Relaxed structures: NbAs2

Superlattices of NbAs2 and TaAs2 were built with (010) interfaces. Each has n planes of Nb and then n of Ta, and n was varied. Each stands free: its atoms and lattice relaxed, so the two kinds of layer share one in-plane lattice. The two pure crystals are given unstrained, in the same structure.

NbAs2 (C2/m), relaxed in LAK (VASP):
{"group": "C2/m", "cell": {"a": 9.456, "b": 3.453, "c": 7.943, "beta": 119.45}, "sites": [["As", "4i", 0.0955, 0, 0.3971], ["As", "4i", 0.141, 0.5, 0.0285], ["Nb", "4i", 0.1572, 0.5, 0.6968]]}

TaNbAs4 (P2/m), 1 + 1 superlattice, relaxed in PBEsol (VASP):
{"group": "P2/m", "cell": {"a": 7.764, "b": 3.37, "c": 8.713, "beta": 111.22}, "sites": [["As", "2m", 0.1131, 0, 0.1406], ["As", "2m", 0.203, 0, 0.5945], ["As", "2n", 0.2967, 0.5, 0.9056], ["As", "2n", 0.3871, 0.5, 0.3591], ["Nb", "2n", 0.039, 0.5, 0.3429], ["Ta", "2m", 0.4619, 0, 0.1568]]}

TaNbAs4 (P2/m), 1 + 1 superlattice, relaxed in LAK (VASP):
{"group": "P2/m", "cell": {"a": 7.919, "b": 3.454, "c": 8.836, "beta": 111.54}, "sites": [["As", "2m", 0.1133, 0, 0.1401], ["As", "2m", 0.1986, 0, 0.5955], ["As", "2n", 0.3014, 0.5, 0.9053], ["As", "2n", 0.3883, 0.5, 0.359], ["Nb", "2n", 0.0402, 0.5, 0.3424], ["Ta", "2m", 0.4614, 0, 0.1572]]}

TaNbAs4 (P2/c), 2 + 2 superlattice, relaxed in PBEsol (VASP):
{"group": "P2/c", "cell": {"a": 7.756, "b": 6.731, "c": 9.347, "beta": 119.5}, "sites": [["As", "4g", 0.0278, 0.3754, 0.3908], ["As", "4g", 0.0283, 0.1254, 0.8911], ["As", "4g", 0.391, 0.1242, 0.3442], ["As", "4g", 0.3915, 0.3742, 0.8449], ["Nb", "4g", 0.304, 0.125, 0.5926], ["Ta", "4g", 0.3044, 0.375, 0.0926]]}

TaNbAs4 (P2/c), 2 + 2 superlattice, relaxed in LAK (VASP):
{"group": "P2/c", "cell": {"a": 7.917, "b": 6.911, "c": 9.452, "beta": 119.63}, "sites": [["As", "4g", 0.0274, 0.3758, 0.3902], ["As", "4g", 0.0286, 0.1259, 0.8908], ["As", "4g", 0.3962, 0.1248, 0.3445], ["As", "4g", 0.3967, 0.3748, 0.8457], ["Nb", "4g", 0.3032, 0.125, 0.5926], ["Ta", "4g", 0.3035, 0.3751, 0.0927]]}

TaAs2 (C2/m), relaxed in LAK (VASP):
{"group": "C2/m", "cell": {"a": 9.449, "b": 3.457, "c": 7.895, "beta": 119.8}, "sites": [["As", "4i", 0.0952, 0, 0.3962], ["As", "4i", 0.1399, 0.5, 0.0276], ["Ta", "4i", 0.1574, 0.5, 0.6964]]}
